Relaxed structures: YRu2CP

In YRu2CP, one Y atom in 6 was replaced by Ca, Sr or La. All runs used one cell of 30 atoms, in which the atoms and the lattice relaxed.

YRu2CP (C2/c), relaxed in r2SCAN:
{"group": "C2/c", "cell": {"a": 3.779, "b": 10.969, "c": 7.025, "beta": 90.01}, "sites": [["C", "4a", 0, 0, 0], ["P", "4e", 0, 0.2687, 0.25], ["Ru", "8f", 0, 0.1655, 0.5534], ["Y", "4e", 0, 0.4561, 0.75]]}

YRu2CP (started in C2/c), relaxed in PBEsol:
{"group": "Cmcm", "cell": {"a": 3.746, "b": 10.917, "c": 6.984}, "sites": [["C", "4a", 0, 0, 0], ["P", "4c", 0, 0.2689, 0.25], ["Ru", "8f", 0, 0.1659, 0.5541], ["Y", "4c", 0, 0.4557, 0.75]]}

YRu2CP (started in C2/c), relaxed in HSE06:
{"group": "Cmcm", "cell": {"a": 3.77, "b": 10.874, "c": 6.992}, "sites": [["C", "4a", 0, 0, 0], ["P", "4c", 0, 0.2686, 0.25], ["Ru", "8f", 0, 0.1651, 0.5531], ["Y", "4c", 0, 0.4551, 0.75]]}

YRu2CP (started in C2/c), relaxed in HSE12s:
{"group": "Cmcm", "cell": {"a": 3.764, "b": 10.833, "c": 6.978}, "sites": [["C", "4a", 0, 0, 0], ["P", "4c", 0, 0.2685, 0.25], ["Ru", "8f", 0, 0.165, 0.553], ["Y", "4c", 0, 0.4549, 0.75]]}

Ca substituting for Y in YRu2CP (C2/c), 1 in 6, relaxed in r2SCAN:
30
Lattice="-5.6757 -5.478 0.0004 5.6757 -5.478 -0.0004 -3.7843 0 7.0309" pbc="T T T"
C 1.89 -5.477 0
Ru -0.009 -9.145 0.377
Ru -1.88 -3.666 0.375
Ru 1.889 -3.666 0.376
P -1.896 -8.413 1.758
Ca -3.784 -5.966 1.758
Y -0.007 -5.958 1.756
Y 3.79 -5.958 1.759
P -3.784 -2.949 1.758
P 0.004 -2.935 1.757
Ru -0.012 -9.144 3.141
Ru -1.883 -3.667 3.138
Ru 1.895 -3.666 3.139
C -5.698 -5.476 3.528
C -1.873 -5.478 3.527
C 1.894 -5.477 3.515
Ru -5.691 -7.29 3.897
Ru -1.881 -7.29 3.902
Ru -3.781 -1.816 3.885
Y -3.782 -5.001 5.25
P -3.784 -8.009 5.268
P 0 -8.011 5.273
Y -7.57 -5.001 5.297
Y 0 -4.998 5.273
P -1.892 -2.531 5.278
Ru -5.661 -7.29 6.65
Ru -3.796 -1.812 6.644
Ru -1.895 -7.294 6.661
C -5.654 -5.476 7.019
C 1.872 -5.478 7.019

Ca substituting for Y in YRu2CP (C2/c), 1 in 6, relaxed in PBEsol:
30
Lattice="-5.6241 -5.4539 0.0005 5.6241 -5.4539 -0.0005 -3.75 0 6.9912" pbc="T T T"
Ru -0.01 -9.099 0.38
Ru -1.863 -3.645 0.378
Ru 1.872 -3.646 0.38
P -1.879 -8.377 1.749
Ca -3.75 -5.942 1.748
Y -0.006 -5.936 1.747
Y 3.755 -5.936 1.749
P -3.75 -2.938 1.748
P 0.004 -2.924 1.747
Ru -0.012 -9.099 3.117
Ru -1.865 -3.645 3.116
Ru 1.877 -3.646 3.115
C -5.647 -5.452 3.508
C -1.855 -5.453 3.507
C 1.877 -5.455 3.496
Ru -5.637 -7.263 3.88
Ru -1.865 -7.263 3.885
Ru -3.747 -1.814 3.868
P -3.75 -7.973 5.238
P 0 -7.975 5.243
Y -3.748 -4.974 5.222
Y 0 -4.973 5.243
P -1.875 -2.52 5.248
Y -7.501 -4.974 5.265
Ru -5.612 -7.263 6.607
Ru -1.878 -7.268 6.618
Ru -3.76 -1.809 6.602
C -5.603 -5.452 6.979
C -1.877 -5.455 6.99
C 1.854 -5.453 6.979

Ca substituting for Y in YRu2CP (C2/c), 1 in 6, relaxed in HSE06:
30
Lattice="-5.6646 -5.4306 0.0001 5.6646 -5.4306 -0.0001 -3.7764 0 6.9986" pbc="T T T"
C 1.886 -5.43 0
Ru -0.01 -9.069 0.373
Ru -1.875 -3.638 0.37
Ru 1.885 -3.639 0.371
P -1.892 -8.339 1.75
Ca -3.776 -5.921 1.75
Y -0.006 -5.917 1.748
P -3.776 -2.92 1.75
P 0.004 -2.908 1.75
Y 3.782 -5.917 1.751
Ru -0.014 -9.069 3.13
Ru -1.878 -3.639 3.127
Ru 1.891 -3.639 3.128
C -5.686 -5.429 3.51
C -1.87 -5.431 3.51
C 1.891 -5.43 3.499
Ru -5.678 -7.223 3.878
Ru -1.878 -7.224 3.882
Ru -3.774 -1.795 3.866
P -3.776 -7.944 5.245
P 0 -7.943 5.249
Y -3.775 -4.947 5.225
Y 0 -4.946 5.249
Y -7.554 -4.947 5.273
P -1.888 -2.513 5.252
Ru -5.651 -7.223 6.62
Ru -1.89 -7.226 6.632
Ru -3.787 -1.793 6.616
C -5.644 -5.429 6.988
C 1.87 -5.431 6.988

Sr substituting for Y in YRu2CP (C2/c), 1 in 6, relaxed in r2SCAN:
30
Lattice="-5.7124 -5.4759 -0.0006 5.7124 -5.4759 0.0006 -3.8075 0 7.0502" pbc="T T T"
C 1.902 -5.476 0.001
Ru -0.018 -9.138 0.371
Ru -1.882 -3.662 0.37
Ru 1.901 -3.662 0.373
P -1.902 -8.423 1.764
Sr -3.808 -5.988 1.762
Y -0.001 -5.954 1.763
Y 3.809 -5.954 1.763
P -3.808 -2.939 1.762
P -0.002 -2.947 1.761
Ru -0.022 -9.138 3.155
Ru -1.886 -3.662 3.154
Ru 1.907 -3.662 3.153
C 1.907 -5.476 3.525
C -5.773 -5.47 3.564
C -1.847 -5.471 3.564
Ru -5.755 -7.291 3.921
Ru -1.869 -7.291 3.934
Ru -3.803 -1.817 3.886
P -3.801 -8.001 5.269
P 0.001 -8.01 5.288
Y -7.626 -4.994 5.311
Y -3.798 -4.994 5.263
Y 0.001 -4.991 5.288
P -1.911 -2.525 5.306
Ru -3.842 -1.815 6.641
Ru -5.668 -7.291 6.654
Ru -1.908 -7.293 6.689
C -5.65 -5.47 7.011
C 1.849 -5.471 7.012

Sr substituting for Y in YRu2CP (C2/c), 1 in 6, relaxed in PBEsol:
30
Lattice="-5.6593 -5.4505 -0.0004 5.6593 -5.4505 0.0004 -3.7723 0 7.0083" pbc="T T T"
C 1.884 -5.452 0
Ru -0.018 -9.089 0.375
Ru -1.865 -3.639 0.375
Ru 1.884 -3.641 0.377
P -1.887 -8.384 1.754
Sr -3.773 -5.962 1.752
Y 0.001 -5.93 1.752
Y 3.772 -5.93 1.752
P -3.773 -2.931 1.752
P 0.001 -2.933 1.75
Ru -0.021 -9.09 3.129
Ru -1.868 -3.639 3.129
Ru 1.889 -3.641 3.128
C 1.889 -5.452 3.505
C -5.719 -5.444 3.543
C -1.831 -5.445 3.542
Ru -5.698 -7.262 3.901
Ru -1.855 -7.261 3.913
Ru -3.768 -1.816 3.869
P -3.766 -7.963 5.239
Y -3.763 -4.967 5.234
P 0 -7.971 5.256
Y -7.555 -4.967 5.278
Y 0 -4.965 5.256
P -1.892 -2.512 5.274
Ru -5.62 -7.262 6.611
Ru -1.89 -7.266 6.643
Ru -3.803 -1.811 6.599
C -5.599 -5.444 6.969
C 1.832 -5.445 6.971

Sr substituting for Y in YRu2CP (C2/c), 1 in 6, relaxed in HSE06:
30
Lattice="-5.7002 -5.4285 -0.0009 5.7002 -5.4285 0.0009 -3.799 0 7.0157" pbc="T T T"
C 1.897 -5.428 0.002
Ru -0.019 -9.063 0.366
Ru -1.877 -3.634 0.365
Ru 1.897 -3.636 0.368
P -1.899 -8.347 1.755
Sr -3.8 -5.941 1.753
Y 0 -5.913 1.754
Y 3.801 -5.913 1.755
P -3.8 -2.911 1.753
P -0.001 -2.918 1.753
Ru -0.023 -9.062 3.143
Ru -1.881 -3.634 3.142
Ru 1.904 -3.636 3.141
C -5.757 -5.423 3.543
C -1.848 -5.425 3.544
C 1.904 -5.428 3.507
Ru -5.739 -7.223 3.9
Ru -1.867 -7.223 3.912
Ru -3.796 -1.797 3.866
P -3.793 -7.936 5.246
Y -3.791 -4.941 5.236
P 0.001 -7.942 5.262
Y -7.608 -4.941 5.286
Y 0.001 -4.94 5.262
P -1.906 -2.507 5.277
Ru -5.659 -7.223 6.623
Ru -3.831 -1.795 6.612
Ru -1.903 -7.226 6.657
C -5.642 -5.423 6.98
C 1.85 -5.425 6.981

La substituting for Y in YRu2CP (C2/c), 1 in 6, relaxed in r2SCAN:
30
Lattice="-5.7173 -5.4832 -0.0006 5.7173 -5.4832 0.0006 -3.8107 0 7.0505" pbc="T T T"
Ru -0.014 -9.145 0.367
Ru -1.889 -3.664 0.37
Ru 1.906 -3.67 0.37
P -1.901 -8.447 1.763
La -3.811 -6.004 1.762
Y 0.01 -5.964 1.764
Y 3.802 -5.964 1.762
P -0.005 -2.964 1.762
P -3.811 -2.939 1.762
Ru -0.016 -9.147 3.155
Ru -1.891 -3.662 3.158
Ru 1.906 -3.67 3.156
C 1.907 -5.488 3.527
C -5.775 -5.475 3.564
C -1.85 -5.474 3.563
Ru -5.751 -7.299 3.919
Ru -1.876 -7.299 3.927
Ru -3.81 -1.821 3.89
P -3.802 -8.011 5.269
P 0.001 -8.019 5.288
Y -7.634 -4.994 5.291
Y -3.799 -4.994 5.284
Y 0.001 -4.996 5.288
P -1.915 -2.528 5.307
Ru -3.84 -1.816 6.649
Ru -5.682 -7.299 6.656
Ru -1.906 -7.305 6.686
C -5.658 -5.475 7.011
C -1.905 -5.488 7.05
C 1.851 -5.474 7.013

La substituting for Y in YRu2CP (C2/c), 1 in 6, relaxed in PBEsol:
30
Lattice="-5.6658 -5.4559 -0.0006 5.6658 -5.4559 0.0006 -3.7765 0 7.0072" pbc="T T T"
Ru -0.014 -9.094 0.372
Ru -1.873 -3.64 0.374
Ru 1.889 -3.647 0.372
P -1.887 -8.405 1.752
La -3.777 -5.976 1.752
Y 0.011 -5.938 1.753
Y 3.767 -5.938 1.752
P -3.777 -2.931 1.752
P -0.002 -2.949 1.751
Ru -0.015 -9.096 3.129
Ru -1.874 -3.638 3.132
Ru 1.889 -3.647 3.132
C 1.889 -5.461 3.506
C -5.722 -5.447 3.542
C -1.834 -5.446 3.54
Ru -5.697 -7.268 3.899
Ru -1.861 -7.267 3.905
Ru -3.775 -1.819 3.872
P -3.768 -7.97 5.238
P 0.001 -7.977 5.256
Y -7.566 -4.966 5.26
Y -3.765 -4.966 5.251
Y 0.001 -4.968 5.256
P -1.897 -2.514 5.273
Ru -5.634 -7.268 6.612
Ru -1.889 -7.274 6.639
Ru -3.803 -1.812 6.606
C -1.888 -5.461 7.006
C -5.608 -5.447 6.968
C 1.835 -5.446 6.972

La substituting for Y in YRu2CP (C2/c), 1 in 6, relaxed in HSE06:
30
Lattice="-5.7021 -5.4369 -0.0008 5.7021 -5.4369 0.0008 -3.8004 0 7.0159" pbc="T T T"
Ru -0.014 -9.072 0.364
Ru -1.884 -3.638 0.366
Ru 1.9 -3.644 0.366
P -1.895 -8.373 1.755
La -3.801 -5.959 1.754
Y 0.009 -5.924 1.755
Y 3.793 -5.924 1.754
P -3.801 -2.913 1.754
P -0.005 -2.936 1.753
Ru -0.016 -9.075 3.142
Ru -1.886 -3.636 3.144
Ru 1.901 -3.644 3.142
C -5.755 -5.429 3.544
C -1.849 -5.428 3.544
C 1.902 -5.442 3.509
Ru -5.733 -7.233 3.897
Ru -1.873 -7.232 3.906
Ru -3.8 -1.802 3.87
P -3.792 -7.946 5.245
P 0.001 -7.953 5.262
Y -7.614 -4.942 5.265
Y -3.789 -4.942 5.258
Y 0.001 -4.944 5.262
P -1.909 -2.509 5.279
Ru -5.669 -7.233 6.626
Ru -3.828 -1.795 6.618
Ru -1.9 -7.239 6.654
C -5.648 -5.429 6.979
C -1.9 -5.442 7.015
C 1.851 -5.428 6.98

La substituting for Y in YRu2CP (C2/c), 1 in 6, relaxed in HSE12s:
30
Lattice="-5.694 -5.4165 -0.001 5.694 -5.4165 0.001 -3.7948 0 7.0024" pbc="T T T"
C 1.898 -5.421 0
Ru -0.014 -9.04 0.361
Ru -1.881 -3.625 0.364
Ru 1.898 -3.632 0.366
P -0.006 -2.924 1.75
P -1.891 -8.341 1.752
La -3.796 -5.938 1.75
Y 0.008 -5.904 1.751
Y 3.788 -5.904 1.751
P -3.796 -2.899 1.75
Ru -0.016 -9.042 3.137
Ru -1.883 -3.624 3.14
Ru 1.899 -3.632 3.137
C -5.746 -5.409 3.538
C -1.847 -5.408 3.538
C 1.899 -5.421 3.502
Ru -5.725 -7.205 3.89
Ru -1.87 -7.204 3.898
Ru -3.795 -1.793 3.862
P -3.787 -7.917 5.234
Y -3.783 -4.922 5.248
P 0.001 -7.924 5.252
Y -7.603 -4.922 5.254
Y 0.001 -4.923 5.252
P -1.906 -2.501 5.269
Ru -5.661 -7.205 6.613
Ru -1.897 -7.21 6.642
Ru -3.822 -1.788 6.605
C -5.64 -5.409 6.965
C 1.849 -5.408 6.966
